Relaxed structures: TiCo2Ga

In TiCo2Ga, one Co atom in 16 was replaced by Cu or Ru. All runs used one cell of 32 atoms, in which the atoms and the lattice relaxed.

TiCo2Ga (Fm-3m), spin-polarized, relaxed in PBEsol:
{"group": "Fm-3m", "cell": {"a": 5.753}, "sites": [["Co", "8c", 0.25, 0.25, 0.25], ["Ga", "4b", 0, 0, 0.5], ["Ti", "4a", 0, 0, 0]]}

Cu substituting for Co in TiCo2Ga (Fm-3m), 1 in 16, spin-polarized, relaxed in PBEsol:
{"group": "F-43m", "cell": {"a": 11.527}, "sites": [["Co", "4b", 0, 0, 0.5], ["Co", "4c", 0.25, 0.25, 0.25], ["Co", "4d", 0.25, 0.25, 0.75], ["Co", "24f", 0, 0, 0.2515], ["Co", "24g", 0.0001, 0.25, 0.25], ["Cu", "4a", 0, 0, 0], ["Ga", "16e", 0.1245, 0.1245, 0.3755], ["Ga", "16e", 0.1251, 0.1251, 0.8749], ["Ti", "16e", 0.1248, 0.1248, 0.6248], ["Ti", "16e", 0.1267, 0.1267, 0.1267]]}

Cu substituting for Co in TiCo2Ga (Fm-3m), 1 in 16, spin-polarized, relaxed in r2SCAN (doubtful):
{"group": "F-43m", "cell": {"a": 11.629}, "sites": [["Co", "4b", 0, 0, 0.5], ["Co", "4c", 0.25, 0.25, 0.25], ["Co", "4d", 0.25, 0.25, 0.75], ["Co", "24f", 0, 0, 0.2493], ["Co", "24g", 0.0002, 0.25, 0.25], ["Cu", "4a", 0, 0, 0], ["Ga", "16e", 0.1242, 0.1242, 0.3758], ["Ga", "16e", 0.1261, 0.1261, 0.8739], ["Ti", "16e", 0.125, 0.125, 0.625], ["Ti", "16e", 0.128, 0.128, 0.128]]}

Ru substituting for Co in TiCo2Ga (Fm-3m), 1 in 16, spin-polarized, relaxed in PBEsol:
{"group": "F-43m", "cell": {"a": 11.545}, "sites": [["Co", "4b", 0, 0, 0.5], ["Co", "4c", 0.25, 0.25, 0.25], ["Co", "4d", 0.25, 0.25, 0.75], ["Co", "24f", 0, 0, 0.2507], ["Co", "24g", 0.0003, 0.25, 0.25], ["Ga", "16e", 0.1249, 0.1249, 0.3751], ["Ga", "16e", 0.1273, 0.1273, 0.8727], ["Ru", "4a", 0, 0, 0], ["Ti", "16e", 0.1248, 0.1248, 0.6248], ["Ti", "16e", 0.1267, 0.1267, 0.1267]]}

Ru substituting for Co in TiCo2Ga (Fm-3m), 1 in 16, spin-polarized, relaxed in r2SCAN (doubtful):
{"group": "F-43m", "cell": {"a": 11.631}, "sites": [["Co", "4b", 0, 0, 0.5], ["Co", "4c", 0.25, 0.25, 0.25], ["Co", "4d", 0.25, 0.25, 0.75], ["Co", "24f", 0, 0, 0.2511], ["Co", "24g", 0.0002, 0.25, 0.25], ["Ga", "16e", 0.1251, 0.1251, 0.3749], ["Ga", "16e", 0.127, 0.127, 0.873], ["Ru", "4a", 0, 0, 0], ["Ti", "16e", 0.1258, 0.1258, 0.6258], ["Ti", "16e", 0.1268, 0.1268, 0.1268]]}
